Relaxed structures from a DFT study of interstitial Au in HfO2 (Pca21)

They can include metastable forms and reference structures, such as a clean host or a free molecule. Learned potentials proposed many of the starting structures, and made any amorphous part.

A periodic cell (AuHf32O64, charge +3), relaxed in r2SCAN:
97
Lattice="10.4923 0 0 5.2462 -10.0601 0 5.2462 0 -10.1175" pbc="T T T"
Hf 10.547 -8.882 -10.08
Hf 16.347 -8.764 -10.058
Hf 13.321 -1.206 -10.098
Hf 7.981 -1.383 -10.008
Au 13.711 -8.716 -9.858
O 14.883 -10.029 -9.013
O 11.926 -5.175 -8.857
O 17.174 -5.208 -8.86
O 14.536 -4.869 -8.852
O 9.31 -4.814 -8.854
O 19.857 -9.896 -8.796
O 12.128 -0.084 -8.825
O 6.695 -0.246 -8.739
O 13.734 -7.316 -8.399
O 8.605 -7.198 -8.351
O 6.005 -2.854 -8.354
O 11.246 -2.81 -8.353
O 11.171 -7.88 -8.289
O 16.52 -7.842 -8.251
O 8.613 -2.214 -8.275
O 13.866 -2.21 -8.316
Hf 10.305 -6.188 -7.574
Hf 15.614 -6.172 -7.575
Hf 7.705 -3.884 -7.558
Hf 12.943 -3.834 -7.553
Hf 5.082 -1.224 -7.558
Hf 18.291 -8.849 -7.481
Hf 10.373 -1.225 -7.511
Hf 12.712 -8.876 -7.3
O 14.258 -9.909 -6.391
O 6.449 -5.234 -6.33
O 11.701 -5.226 -6.326
O 9.075 -4.856 -6.313
O 14.334 -4.851 -6.342
O 11.675 -0.166 -6.323
O 9.05 -9.912 -6.246
O 6.352 -0.17 -6.219
O 14.942 -7.249 -5.894
O 9.729 -7.244 -5.816
O 7.135 -2.856 -5.793
O 12.368 -2.854 -5.8
O 4.503 -2.215 -5.784
O 9.769 -2.183 -5.764
O 7.134 -7.889 -5.71
O 12.306 -7.862 -5.639
Hf 15.856 -8.883 -5.102
Hf 5.403 -3.863 -5.062
Hf 8.04 -6.204 -5.026
Hf 13.289 -6.164 -5.043
Hf 10.641 -3.872 -5.04
Hf 8.014 -1.199 -5.033
Hf 13.269 -1.223 -5.032
Hf 10.556 -8.881 -4.929
O 14.506 -9.862 -3.821
O 6.639 -5.21 -3.804
O 11.883 -5.227 -3.806
O 9.262 -4.848 -3.793
O 14.508 -4.838 -3.818
O 6.635 -0.204 -3.767
O 11.848 -0.223 -3.823
O 9.229 -9.894 -3.711
O 5.92 -7.872 -3.298
O 8.599 -7.228 -3.252
O 13.843 -7.194 -3.288
O 11.195 -2.856 -3.254
O 5.947 -2.844 -3.268
O 3.335 -2.189 -3.252
O 8.575 -2.152 -3.252
O 11.186 -7.909 -3.168
Hf 7.59 -8.905 -2.68
Hf 12.982 -8.901 -2.588
Hf 12.936 -3.875 -2.568
Hf 7.693 -3.828 -2.576
Hf 5.073 -6.184 -2.544
Hf 10.352 -6.196 -2.519
Hf 5.085 -1.217 -2.497
Hf 10.316 -1.167 -2.516
O 8.825 -9.923 -1.271
O 6.492 -5.174 -1.289
O 11.748 -5.207 -1.278
O 3.876 -4.8 -1.289
O 9.121 -4.739 -1.297
O 1.106 -0.061 -1.256
O 14.279 -9.868 -1.25
O 6.446 -0.168 -1.249
O 12.593 -7.815 -0.785
O 7.156 -7.696 -0.794
O 12.388 -2.889 -0.771
O 7.164 -2.841 -0.751
O 4.613 -7.16 -0.734
O 9.934 -7.079 -0.663
O 4.511 -2.173 -0.727
O 9.825 -2.152 -0.706
Hf 8.045 -5.925 -0.052
Hf 13.357 -6.108 -0.004
Hf 10.678 -3.862 -0.009
Hf 5.433 -3.822 -0.012

A periodic cell (AuHf32O64, charge +1), relaxed in r2SCAN:
97
Lattice="10.4923 0 0 5.2462 -10.0601 0 5.2462 0 -10.1175" pbc="T T T"
Hf 10.615 -8.889 -10.082
Hf 15.937 -3.855 -10.114
Hf 8.04 -1.184 -10.071
Au 13.647 -8.162 -9.4
O 11.889 -5.23 -8.925
O 17.147 -5.223 -8.873
O 14.487 -4.961 -8.917
O 9.267 -4.843 -8.881
O 11.996 -0.173 -8.862
O 9.476 -0.021 -8.95
O 19.792 -9.891 -8.842
O 6.645 -0.255 -8.745
O 16.408 -7.893 -8.323
O 8.547 -7.203 -8.319
O 5.916 -2.909 -8.284
O 11.19 -2.879 -8.336
O 8.563 -2.217 -8.302
O 13.82 -2.225 -8.326
O 11.137 -7.903 -8.248
Hf 18.191 -8.891 -7.572
Hf 10.279 -6.193 -7.605
Hf 7.685 -3.874 -7.596
Hf 12.928 -3.895 -7.605
Hf 5.033 -1.216 -7.575
O 13.788 -7.223 -7.522
Hf 15.595 -6.213 -7.53
Hf 10.335 -1.239 -7.549
Hf 12.686 -8.931 -7.199
O 11.707 -5.254 -6.365
O 9.074 -4.852 -6.356
O 9.008 -9.903 -6.311
O 14.253 -9.911 -6.314
O 6.463 -5.224 -6.342
O 14.352 -4.796 -6.349
O 11.655 -0.196 -6.323
O 6.298 -0.22 -6.184
O 7.15 -7.903 -5.783
O 9.761 -7.207 -5.798
O 7.142 -2.869 -5.77
O 12.366 -2.874 -5.83
O 4.49 -2.194 -5.772
O 9.752 -2.199 -5.753
O 12.315 -7.947 -5.473
O 15.146 -7.1 -5.53
Hf 8.018 -6.204 -5.08
Hf 13.313 -6.199 -5.086
Hf 5.385 -3.871 -5.079
Hf 10.652 -3.885 -5.075
Hf 13.242 -1.216 -5.067
Hf 15.899 -8.893 -5.034
Hf 8.013 -1.215 -5.002
Hf 10.52 -8.868 -4.922
O 9.207 -9.915 -3.773
O 14.515 -9.873 -3.786
O 6.626 -5.231 -3.833
O 11.886 -5.237 -3.829
O 9.24 -4.838 -3.848
O 14.486 -4.833 -3.815
O 6.623 -0.206 -3.755
O 11.874 -0.212 -3.787
O 8.585 -7.226 -3.311
O 11.181 -2.867 -3.264
O 5.935 -2.841 -3.288
O 3.307 -2.192 -3.261
O 5.94 -7.924 -3.234
O 13.776 -7.181 -3.209
O 8.58 -2.134 -3.217
O 11.129 -7.953 -3.114
Hf 7.68 -8.901 -2.574
Hf 12.957 -8.907 -2.553
Hf 5.034 -6.232 -2.578
Hf 10.329 -6.189 -2.564
Hf 7.653 -3.806 -2.632
Hf 12.93 -3.87 -2.541
Hf 5.044 -1.182 -2.528
Hf 10.345 -1.165 -2.501
O 6.404 -5.128 -1.371
O 9.123 -4.694 -1.385
O 14.342 -9.861 -1.258
O 9.089 -9.849 -1.284
O 11.707 -5.217 -1.286
O 3.822 -4.846 -1.287
O 6.501 -0.259 -1.272
O 1.232 -0.13 -1.214
O 7.094 -7.709 -0.893
O 9.817 -7.104 -0.772
O 4.517 -2.178 -0.757
O 12.466 -7.911 -0.723
O 4.556 -7.188 -0.707
O 1.915 -2.858 -0.717
O 7.18 -2.9 -0.718
O 9.83 -2.143 -0.691
Hf 7.955 -5.859 -0.242
Hf 10.826 -8.929 -0.053
Hf 13.286 -6.192 -0.016
Hf 5.361 -3.826 -0.027
Hf 8.062 -1.204 -0.007

A periodic cell (AuHf32O64, charge -1), relaxed in r2SCAN:
97
Lattice="10.4923 0 0 5.2462 -10.0601 0 5.2462 0 -10.1175" pbc="T T T"
Hf 8.04 -1.187 -10.062
Hf 10.685 -8.903 -10.018
Au 13.531 -8.303 -9.469
O 9.62 -0.233 -9.079
O 19.82 -9.889 -8.858
O 11.854 -5.26 -8.925
O 17.117 -5.233 -8.883
O 14.461 -4.97 -8.902
O 9.242 -4.826 -8.872
O 12.053 -0.132 -8.866
O 6.619 -0.333 -8.738
O 16.317 -7.907 -8.271
O 8.499 -7.163 -8.281
O 5.893 -2.931 -8.287
O 11.21 -2.893 -8.347
O 8.552 -2.25 -8.285
O 13.823 -2.223 -8.311
O 11.052 -7.931 -8.156
Hf 18.207 -8.878 -7.579
Hf 10.272 -6.153 -7.6
Hf 7.65 -3.892 -7.602
Hf 12.94 -3.932 -7.607
Hf 10.36 -1.269 -7.561
Hf 5.066 -1.207 -7.564
Hf 15.493 -6.226 -7.489
Hf 12.714 -8.741 -7.179
O 13.534 -6.847 -7.174
O 14.27 -9.873 -6.4
O 11.654 -5.179 -6.354
O 11.689 -0.219 -6.352
O 9.027 -9.894 -6.338
O 6.434 -5.238 -6.338
O 9.048 -4.842 -6.349
O 14.382 -4.676 -6.289
O 6.334 -0.148 -6.205
O 7.185 -7.929 -5.794
O 9.8 -7.184 -5.807
O 7.142 -2.858 -5.78
O 12.364 -2.853 -5.841
O 4.543 -2.154 -5.74
O 9.749 -2.179 -5.741
O 15.212 -7.118 -5.538
O 12.353 -7.978 -5.309
Hf 15.903 -8.931 -5.099
Hf 8.025 -6.213 -5.095
Hf 13.373 -6.213 -5.094
Hf 8 -1.175 -5.052
Hf 13.269 -1.224 -5.089
Hf 5.396 -3.874 -5.039
Hf 10.657 -3.86 -5.048
Hf 10.522 -8.848 -4.909
O 9.214 -9.941 -3.807
O 14.504 -9.887 -3.837
O 6.692 -5.253 -3.801
O 11.925 -5.239 -3.833
O 14.567 -4.894 -3.771
O 9.263 -4.843 -3.841
O 11.876 -0.256 -3.808
O 6.619 -0.229 -3.755
O 5.917 -7.997 -3.368
O 8.658 -7.29 -3.418
O 5.956 -2.845 -3.275
O 3.319 -2.232 -3.3
O 11.189 -2.879 -3.239
O 8.586 -2.132 -3.246
O 11.13 -7.971 -3.07
O 13.842 -7.204 -3.134
Hf 7.663 -8.889 -2.618
Hf 12.953 -8.905 -2.554
Hf 10.337 -6.193 -2.57
Hf 7.668 -3.794 -2.602
Hf 5.159 -6.356 -2.462
Hf 12.975 -3.905 -2.534
Hf 5.045 -1.181 -2.538
Hf 10.338 -1.163 -2.521
O 9.107 -4.726 -1.365
O 9.068 -9.874 -1.347
O 14.349 -9.864 -1.283
O 6.953 -7.447 -1.292
O 11.701 -5.22 -1.293
O 6.382 -5.023 -1.344
O 3.812 -4.89 -1.262
O 6.478 -0.245 -1.265
O 1.239 -0.097 -1.228
O 9.813 -7.111 -0.812
O 4.48 -2.231 -0.827
O 12.457 -7.918 -0.694
O 1.913 -2.873 -0.71
O 7.181 -2.846 -0.711
O 9.832 -2.148 -0.712
O 4.556 -7.209 -0.589
Hf 7.925 -5.945 -0.236
Hf 10.765 -8.909 -0.039
Hf 13.263 -6.2 -0.006
Hf 10.676 -3.87 0
Hf 5.347 -3.818 -0.026
Hf 8.067 -1.178 -0.005

A periodic cell (AuHf32O64, charge -3), relaxed in r2SCAN:
97
Lattice="10.4923 0 0 5.2462 -10.0601 0 5.2462 0 -10.1175" pbc="T T T"
Hf 15.958 -8.803 -10.087
Hf 13.286 -1.153 -10.115
Hf 10.715 -8.953 -9.958
Hf 8 -1.082 -10.037
Au 13.391 -8.305 -9.53
O 9.568 -0.158 -9.03
O 11.865 -5.255 -8.923
O 17.131 -5.239 -8.935
O 14.46 -4.887 -8.902
O 9.247 -4.822 -8.883
O 19.776 -9.912 -8.825
O 12.014 -0.163 -8.835
O 6.529 -0.468 -8.672
O 8.506 -7.16 -8.288
O 5.865 -2.977 -8.262
O 11.201 -2.894 -8.335
O 8.549 -2.247 -8.276
O 13.793 -2.222 -8.29
O 16.406 -7.936 -8.208
O 10.987 -7.981 -8.062
Hf 18.218 -8.894 -7.579
Hf 15.373 -6.305 -7.567
Hf 10.29 -6.159 -7.621
Hf 7.632 -3.903 -7.621
Hf 12.93 -3.932 -7.596
Hf 10.344 -1.257 -7.576
Hf 5.028 -1.236 -7.533
Hf 12.699 -8.769 -7.199
O 13.44 -6.848 -7.133
O 14.261 -9.884 -6.385
O 6.424 -5.273 -6.38
O 11.633 -5.164 -6.353
O 9.046 -4.837 -6.373
O 9.023 -9.905 -6.298
O 14.367 -4.718 -6.292
O 11.688 -0.242 -6.346
O 6.326 -0.161 -6.165
O 7.199 -7.958 -5.785
O 9.814 -7.161 -5.838
O 7.144 -2.878 -5.778
O 12.367 -2.86 -5.818
O 4.53 -2.2 -5.723
O 9.748 -2.174 -5.742
O 15.19 -7.16 -5.575
O 12.355 -8.005 -5.3
Hf 15.906 -8.95 -5.106
Hf 8.025 -6.223 -5.146
Hf 13.374 -6.233 -5.071
Hf 5.404 -3.921 -5.061
Hf 10.646 -3.849 -5.059
Hf 13.275 -1.235 -5.062
Hf 7.98 -1.177 -5.044
Hf 10.504 -8.806 -4.879
O 9.242 -4.852 -3.87
O 9.246 -9.979 -3.791
O 14.508 -9.898 -3.834
O 6.706 -5.278 -3.813
O 11.938 -5.226 -3.848
O 14.583 -4.9 -3.775
O 11.886 -0.263 -3.817
O 6.634 -0.23 -3.72
O 8.755 -7.378 -3.555
O 16.401 -8.022 -3.382
O 5.95 -2.849 -3.291
O 3.317 -2.229 -3.271
O 8.571 -2.146 -3.253
O 11.176 -2.886 -3.241
O 11.177 -7.943 -3.078
O 13.872 -7.208 -3.108
Hf 7.691 -8.878 -2.628
Hf 10.36 -6.166 -2.611
Hf 7.659 -3.803 -2.606
Hf 12.955 -8.902 -2.529
Hf 12.985 -3.9 -2.526
Hf 5.067 -1.173 -2.497
Hf 10.33 -1.164 -2.517
Hf 5.236 -6.369 -2.429
O 7.122 -7.268 -1.512
O 9.15 -4.672 -1.393
O 14.316 -9.886 -1.284
O 9.079 -9.825 -1.347
O 11.741 -5.212 -1.323
O 6.383 -4.975 -1.336
O 3.835 -4.881 -1.265
O 1.193 -0.125 -1.281
O 6.446 -0.199 -1.228
O 9.884 -7.051 -0.905
O 4.475 -2.196 -0.788
O 12.48 -7.905 -0.667
O 1.901 -2.841 -0.725
O 7.167 -2.81 -0.728
O 9.818 -2.131 -0.689
O 4.659 -7.208 -0.564
Hf 8.031 -5.928 -0.204
Hf 13.294 -6.197 -0.013
Hf 5.344 -3.801 -0.024
Hf 10.704 -3.845 -0.022

A periodic cell (AuHf32O64, charge -3, atomic moments summing to 1.5 μB), relaxed in r2SCAN:
97
Lattice="10.4923 0 0 5.2462 -10.0601 0 5.2462 0 -10.1175" pbc="T T T"
Hf 8.041 -1.101 -10.052
Hf 10.792 -8.868 -10.045
Au 13.575 -8.285 -9.38
O 9.652 -0.219 -9.096
O 19.834 -9.866 -8.897
O 11.888 -5.229 -8.933
O 17.14 -5.219 -8.93
O 14.465 -4.92 -8.91
O 9.271 -4.805 -8.887
O 12.074 -0.126 -8.878
O 6.58 -0.365 -8.706
O 11.221 -2.877 -8.355
O 11.059 -7.866 -8.259
O 8.519 -7.133 -8.28
O 5.896 -2.944 -8.285
O 8.552 -2.232 -8.277
O 13.825 -2.209 -8.33
O 16.415 -7.922 -8.238
Hf 18.257 -8.872 -7.607
Hf 10.303 -6.137 -7.613
Hf 7.653 -3.9 -7.616
Hf 12.952 -3.916 -7.606
Hf 5.058 -1.207 -7.586
Hf 10.363 -1.247 -7.571
Hf 15.382 -6.304 -7.534
Hf 12.582 -8.762 -7.115
O 13.418 -6.849 -7.085
O 9.077 -9.908 -6.371
O 14.299 -9.893 -6.413
O 6.43 -5.279 -6.39
O 11.651 -5.144 -6.356
O 9.056 -4.837 -6.37
O 11.728 -0.231 -6.373
O 14.384 -4.708 -6.302
O 6.411 -0.334 -6.165
O 7.238 -7.962 -5.782
O 9.849 -7.145 -5.794
O 7.183 -2.927 -5.754
O 12.384 -2.843 -5.836
O 4.541 -2.195 -5.759
O 9.771 -2.187 -5.757
O 15.229 -7.141 -5.571
Hf 15.921 -8.949 -5.131
O 12.554 -8.11 -5.113
Hf 8.035 -6.218 -5.13
Hf 13.393 -6.236 -5.051
Hf 5.419 -3.906 -5.073
Hf 10.667 -3.85 -5.058
Hf 8.023 -1.185 -5.072
Hf 13.307 -1.208 -5.104
Hf 10.63 -8.854 -4.977
O 9.241 -9.926 -3.85
O 14.528 -9.891 -3.858
O 9.267 -4.826 -3.865
O 6.706 -5.258 -3.823
O 11.945 -5.23 -3.843
O 14.585 -4.886 -3.784
O 11.893 -0.254 -3.837
O 6.635 -0.259 -3.733
O 16.419 -7.998 -3.393
O 8.647 -7.251 -3.413
O 5.952 -2.854 -3.285
O 3.331 -2.209 -3.303
O 8.603 -2.139 -3.25
O 11.205 -2.877 -3.247
O 11.142 -7.946 -3.076
O 13.886 -7.163 -3.082
Hf 7.692 -8.883 -2.643
Hf 12.957 -8.883 -2.602
Hf 10.348 -6.176 -2.604
Hf 7.673 -3.79 -2.62
Hf 12.994 -3.881 -2.535
Hf 5.063 -1.156 -2.545
Hf 10.35 -1.152 -2.535
Hf 5.206 -6.363 -2.441
O 9.094 -9.835 -1.375
O 9.133 -4.698 -1.383
O 14.348 -9.86 -1.337
O 6.952 -7.455 -1.301
O 11.731 -5.203 -1.322
O 6.418 -5.016 -1.345
O 3.844 -4.853 -1.27
O 6.481 -0.205 -1.266
O 1.255 -0.131 -1.281
O 9.837 -7.074 -0.866
O 4.492 -2.2 -0.826
O 12.475 -7.892 -0.704
O 1.925 -2.844 -0.722
O 7.186 -2.809 -0.742
O 9.845 -2.129 -0.714
O 4.577 -7.181 -0.596
Hf 7.994 -5.957 -0.226
Hf 10.774 -8.852 -0.027
Hf 13.295 -6.182 -0.024
Hf 5.374 -3.792 -0.042
Hf 10.708 -3.85 -0.018
Hf 8.084 -1.132 -0.038

A periodic cell (AuHf32O64, charge -2, atomic moments summing to 0.8 μB), relaxed in r2SCAN:
97
Lattice="10.4923 0 0 5.2462 -10.0601 0 5.2462 0 -10.1175" pbc="T T T"
Hf 10.744 -8.894 -9.998
Hf 8.024 -1.14 -10.046
Au 13.498 -8.318 -9.486
O 9.614 -0.221 -9.064
O 19.817 -9.891 -8.857
O 11.857 -5.263 -8.924
O 17.113 -5.242 -8.903
O 14.453 -4.933 -8.908
O 9.243 -4.822 -8.878
O 12.049 -0.139 -8.859
O 6.589 -0.398 -8.691
O 8.505 -7.154 -8.278
O 5.878 -2.954 -8.28
O 11.208 -2.897 -8.346
O 8.551 -2.253 -8.273
O 13.813 -2.221 -8.307
O 16.382 -7.924 -8.233
O 11.033 -7.942 -8.111
Hf 18.227 -8.884 -7.583
Hf 10.278 -6.152 -7.602
Hf 7.638 -3.899 -7.61
Hf 12.937 -3.932 -7.607
Hf 10.356 -1.271 -7.562
Hf 5.052 -1.214 -7.56
Hf 15.442 -6.262 -7.527
Hf 12.709 -8.752 -7.181
O 13.493 -6.843 -7.155
O 14.27 -9.88 -6.401
O 6.426 -5.257 -6.358
O 11.648 -5.171 -6.351
O 9.046 -4.841 -6.359
O 11.695 -0.23 -6.354
O 9.034 -9.9 -6.324
O 14.376 -4.69 -6.292
O 6.335 -0.156 -6.185
O 7.201 -7.946 -5.783
O 9.806 -7.176 -5.801
O 7.142 -2.869 -5.779
O 12.363 -2.851 -5.838
O 4.537 -2.17 -5.733
O 9.749 -2.178 -5.739
O 15.205 -7.135 -5.559
O 12.362 -7.991 -5.302
Hf 15.907 -8.938 -5.11
Hf 8.02 -6.215 -5.111
Hf 13.373 -6.218 -5.086
Hf 7.993 -1.177 -5.051
Hf 13.273 -1.226 -5.081
Hf 5.398 -3.892 -5.048
Hf 10.653 -3.857 -5.049
Hf 10.528 -8.845 -4.907
O 9.253 -4.838 -3.853
O 9.223 -9.945 -3.802
O 14.506 -9.888 -3.844
O 6.693 -5.256 -3.807
O 11.931 -5.23 -3.839
O 14.572 -4.896 -3.773
O 11.878 -0.254 -3.816
O 6.622 -0.231 -3.74
O 16.407 -7.998 -3.383
O 8.661 -7.294 -3.437
O 5.947 -2.845 -3.278
O 3.315 -2.226 -3.29
O 8.576 -2.134 -3.252
O 11.184 -2.878 -3.242
O 11.139 -7.961 -3.082
O 13.852 -7.204 -3.127
Hf 7.666 -8.886 -2.618
Hf 10.341 -6.182 -2.593
Hf 7.662 -3.794 -2.605
Hf 12.952 -8.903 -2.55
Hf 12.975 -3.897 -2.529
Hf 5.048 -1.173 -2.518
Hf 10.333 -1.157 -2.522
Hf 5.179 -6.365 -2.442
O 9.115 -4.711 -1.376
O 9.071 -9.852 -1.347
O 14.332 -9.875 -1.299
O 6.966 -7.423 -1.331
O 11.714 -5.216 -1.307
O 6.393 -5.017 -1.341
O 3.823 -4.882 -1.265
O 1.222 -0.128 -1.254
O 6.464 -0.224 -1.249
O 9.831 -7.083 -0.861
O 4.477 -2.221 -0.814
O 12.458 -7.908 -0.691
O 1.909 -2.864 -0.713
O 7.175 -2.831 -0.72
O 9.824 -2.146 -0.71
O 4.574 -7.199 -0.577
Hf 7.97 -5.954 -0.218
Hf 10.748 -8.867 0
Hf 13.274 -6.196 -0.011
Hf 10.687 -3.858 -0.013
Hf 5.351 -3.814 -0.03
Hf 8.066 -1.161 -0.008

A periodic cell (AuHf32O64, atomic moments summing to 0.9 μB), relaxed in r2SCAN:
97
Lattice="10.4923 0 0 5.2462 -10.0601 0 5.2462 0 -10.1175" pbc="T T T"
Hf 10.644 -8.886 -10.088
Hf 8.041 -1.197 -10.063
Au 13.686 -8.256 -9.376
O 9.564 -0.143 -9.019
O 19.814 -9.889 -8.851
O 11.876 -5.237 -8.933
O 17.134 -5.226 -8.889
O 14.476 -4.964 -8.911
O 9.261 -4.838 -8.89
O 12.039 -0.148 -8.862
O 6.655 -0.262 -8.746
O 11.203 -2.88 -8.357
O 16.374 -7.897 -8.276
O 8.534 -7.186 -8.312
O 5.91 -2.908 -8.301
O 8.559 -2.236 -8.287
O 13.828 -2.221 -8.32
O 11.119 -7.895 -8.25
Hf 18.205 -8.88 -7.571
Hf 10.278 -6.171 -7.611
Hf 7.664 -3.886 -7.608
Hf 12.936 -3.907 -7.614
Hf 5.063 -1.197 -7.579
Hf 15.521 -6.225 -7.5
Hf 10.352 -1.258 -7.547
Hf 12.691 -8.806 -7.169
O 13.582 -6.93 -7.231
O 14.263 -9.87 -6.356
O 6.446 -5.231 -6.354
O 11.672 -5.203 -6.369
O 9.058 -4.846 -6.36
O 9.019 -9.893 -6.322
O 14.379 -4.698 -6.324
O 11.671 -0.2 -6.331
O 6.316 -0.177 -6.2
O 7.177 -7.921 -5.769
O 9.778 -7.199 -5.803
O 7.137 -2.859 -5.784
O 12.357 -2.853 -5.844
O 4.519 -2.152 -5.754
O 9.747 -2.183 -5.746
O 15.207 -7.087 -5.495
O 12.311 -7.97 -5.36
Hf 8.016 -6.205 -5.089
Hf 13.333 -6.21 -5.136
Hf 5.389 -3.857 -5.074
Hf 10.65 -3.876 -5.067
Hf 13.253 -1.216 -5.079
Hf 15.91 -8.902 -5.044
Hf 8.006 -1.189 -5.035
Hf 10.51 -8.872 -4.915
O 9.24 -4.84 -3.85
O 9.198 -9.925 -3.781
O 14.507 -9.878 -3.809
O 6.64 -5.233 -3.836
O 11.89 -5.243 -3.847
O 14.502 -4.853 -3.813
O 6.613 -0.225 -3.757
O 11.872 -0.226 -3.792
O 8.591 -7.239 -3.333
O 5.938 -2.855 -3.272
O 11.18 -2.874 -3.258
O 3.307 -2.211 -3.282
O 5.934 -7.95 -3.248
O 13.785 -7.189 -3.198
O 8.574 -2.138 -3.239
O 11.109 -7.978 -3.079
Hf 7.676 -8.903 -2.569
Hf 12.949 -8.907 -2.564
Hf 5.045 -6.255 -2.576
Hf 10.329 -6.196 -2.572
Hf 12.937 -3.888 -2.554
Hf 7.661 -3.812 -2.62
Hf 5.039 -1.189 -2.528
Hf 10.336 -1.169 -2.514
O 6.41 -5.132 -1.369
O 9.116 -4.726 -1.375
O 9.078 -9.88 -1.31
O 14.343 -9.865 -1.273
O 11.71 -5.227 -1.302
O 3.822 -4.861 -1.294
O 6.498 -0.267 -1.269
O 1.23 -0.144 -1.221
O 7.053 -7.687 -0.951
O 9.823 -7.118 -0.79
O 4.506 -2.214 -0.787
O 12.471 -7.918 -0.714
O 4.546 -7.194 -0.695
O 1.915 -2.876 -0.719
O 7.186 -2.893 -0.72
O 9.826 -2.155 -0.708
Hf 7.959 -5.929 -0.223
Hf 10.825 -8.929 -0.049
Hf 13.281 -6.194 -0.022
Hf 10.686 -3.873 -0.006
Hf 5.371 -3.839 -0.044
Hf 8.07 -1.2 -0.006

A periodic cell (AuHf32O64, charge +2, atomic moments summing to 0.9 μB), relaxed in r2SCAN:
97
Lattice="10.4923 0 0 5.2462 -10.0601 0 5.2462 0 -10.1175" pbc="T T T"
Hf 10.572 -8.879 -10.095
Hf 16.269 -8.815 -10.063
Hf 13.325 -1.2 -10.106
Hf 8.025 -1.343 -10.034
Au 13.65 -8.682 -9.813
O 9.609 -0.041 -9.014
O 11.912 -5.178 -8.856
O 17.156 -5.22 -8.857
O 9.297 -4.826 -8.857
O 14.53 -4.828 -8.861
O 19.856 -9.888 -8.82
O 12.113 -0.096 -8.834
O 6.695 -0.261 -8.733
O 11.171 -7.875 -8.297
O 16.488 -7.863 -8.26
O 8.593 -7.193 -8.337
O 5.986 -2.867 -8.338
O 11.243 -2.822 -8.349
O 8.61 -2.233 -8.282
O 13.858 -2.19 -8.308
O 13.747 -7.175 -8.23
Hf 10.305 -6.181 -7.577
Hf 15.585 -6.18 -7.579
Hf 7.692 -3.885 -7.565
Hf 12.949 -3.834 -7.564
Hf 5.09 -1.209 -7.568
Hf 18.276 -8.852 -7.505
Hf 10.372 -1.234 -7.518
Hf 12.739 -8.849 -7.314
O 14.27 -9.896 -6.388
O 9.061 -9.903 -6.285
O 6.448 -5.23 -6.32
O 11.704 -5.221 -6.325
O 9.076 -4.849 -6.316
O 14.335 -4.835 -6.334
O 11.684 -0.173 -6.326
O 6.367 -0.157 -6.225
O 9.745 -7.228 -5.812
O 14.985 -7.222 -5.826
O 12.369 -2.851 -5.805
O 7.14 -2.849 -5.791
O 4.515 -2.203 -5.787
O 9.767 -2.179 -5.753
O 7.152 -7.894 -5.724
O 12.327 -7.857 -5.634
Hf 15.876 -8.883 -5.092
Hf 5.409 -3.857 -5.054
Hf 13.277 -1.21 -5.054
Hf 10.569 -8.873 -4.95
Hf 8.037 -6.202 -5.032
Hf 13.303 -6.161 -5.04
Hf 10.646 -3.871 -5.039
Hf 8.017 -1.19 -5.034
O 9.233 -9.892 -3.772
O 14.511 -9.863 -3.821
O 6.65 -5.216 -3.795
O 11.893 -5.222 -3.802
O 9.267 -4.847 -3.793
O 14.523 -4.848 -3.807
O 6.637 -0.197 -3.768
O 11.862 -0.225 -3.816
O 5.926 -7.886 -3.298
O 8.601 -7.23 -3.26
O 13.834 -7.193 -3.267
O 5.952 -2.846 -3.265
O 3.337 -2.2 -3.283
O 11.18 -7.91 -3.169
O 11.195 -2.859 -3.25
O 8.577 -2.148 -3.247
Hf 7.623 -8.917 -2.654
Hf 12.975 -8.899 -2.575
Hf 12.946 -3.869 -2.556
Hf 7.688 -3.823 -2.564
Hf 5.081 -6.202 -2.533
Hf 10.341 -6.198 -2.515
Hf 5.067 -1.192 -2.507
Hf 10.325 -1.165 -2.52
O 8.913 -9.987 -1.352
O 14.3 -9.863 -1.259
O 6.474 -5.159 -1.283
O 11.735 -5.21 -1.275
O 3.86 -4.822 -1.284
O 9.11 -4.756 -1.293
O 6.467 -0.192 -1.252
O 1.138 -0.081 -1.251
O 7.093 -7.664 -0.854
O 12.544 -7.84 -0.766
O 1.909 -2.881 -0.762
O 4.523 -2.206 -0.752
O 4.572 -7.173 -0.728
O 9.905 -7.09 -0.66
O 7.177 -2.849 -0.733
O 9.827 -2.151 -0.711
Hf 13.331 -6.132 -0.005
Hf 8.035 -5.95 -0.038
Hf 10.682 -3.854 -0.008
Hf 5.424 -3.832 -0.01
